Trigonal Na2MgCdF6 from first principles

This crystal was derived from Na2MgHgF6 (R3) by rearranging the Na and Hg atoms into a pattern of space group R3, then replacing Hg by Cd.

r2SCAN: meta-GGA DFT (VASP), gave the structure
G0W0@PBEsol: many-body GW (VASP), at the r2SCAN geometry
PBEsol: plane-wave DFT (GPAW), relaxed for itself

Computing times, on virtual CPUs of a shared Intel Xeon server
Method | k-points | One run
r2SCAN (VASP) | 5×5×5 | not given
r2SCAN (GPAW) | 5×5×5 | 26 min on 8 CPUs
PBEsol (GPAW) | 5×5×5 | 5.7 min on 8 CPUs
mTASK (VASP) | 5×5×5 | not given
HSE06 (VASP) | 3×3×3 | not given
G0W0@PBEsol (VASP) | 3×3×3 | not given
evGW0@r2SCAN (VASP) | 2×2×2 | not given
G0W0+BSE (VASP) | 4×4×4 | not given
One run is the wall time to compute the 20-atom cell from scratch, at fixed geometry with those k-points, plus any analysis of its bands, orbitals and charges, which differs between methods. The time of a method with +BSE in its name includes its semilocal bands and screening, but not the run whose gap it borrows.

The G0W0@PBEsol gap is rough, as its basis and k-mesh aren't fully converged.

Trigonal, R3 (No. 146, hexagonal axes), with a = 5.510 Å, c = 29.677 Å
F 9b (0.0061, 0.3920, 0.2765), 9b (0.0440, 0.3277, 0.1123), 9b (0.3050, 0.2769, 0.1869), 9b (0.6159, 0.0222, 0.0184)
Na 3a (0, 0, 0.0025), 3a (0, 0, 0.2981), 3a (0, 0, 0.7451), 3a (0, 0, 0.3946)
Cd 3a (0, 0, 0.4954), 3a (0, 0, 0.8962)
Mg 3a (0, 0, 0.1460), 3a (0, 0, 0.6453)

Na has 6 F at 2.20 to 2.47 Å; Mg has 6 F at 1.97 to 2.02 Å; Cd has 6 F at 2.20 to 2.29 Å.

At 0 K, the machine-learned potential SevenNet-0 finds no imaginary vibration in a supercell of 80 atoms.

Method | Band gap (eV) | Formation energy (eV/atom) | Volume per atom (Å³) | Harmonic-mean electron mass (m_e)
r2SCAN | 4.99 | −3.078 | 13.00 | 0.717
G0W0@PBEsol | 8.00 | n/a | n/a | n/a
PBEsol | 4.24 | −2.769 | 13.21 | n/a

In r2SCAN the gap is nearly direct; the valence edge is mainly F p. The self-consistent evGW0@r2SCAN in the program VASP gives a band gap of 8.97 eV. Excitons were added by the Bethe-Salpeter equation (G0W0+BSE, in VASP), on PBEsol bands moved rigidly to the gap of G0W0@PBEsol. In tests, such excitons' binding energies lay up to 35% above those of published calculations. The ions are held still. In a polar crystal their screening weakens the real binding, at times severalfold if it is well under 1 eV. The equation's k-mesh and limited bands can put its refractive index 5% off, or 10% near the absorption edge. Too narrow a borrowed gap puts the excitons too low by as much, and an index too high. In G0W0+BSE, the lowest direct exciton's binding energy is 1.61 eV, the lowest bright exciton's energy is 6.39 eV and the mean refractive index at 589 nm is 1.42. The binding energy counts from the smallest direct gap, and that exciton is bright.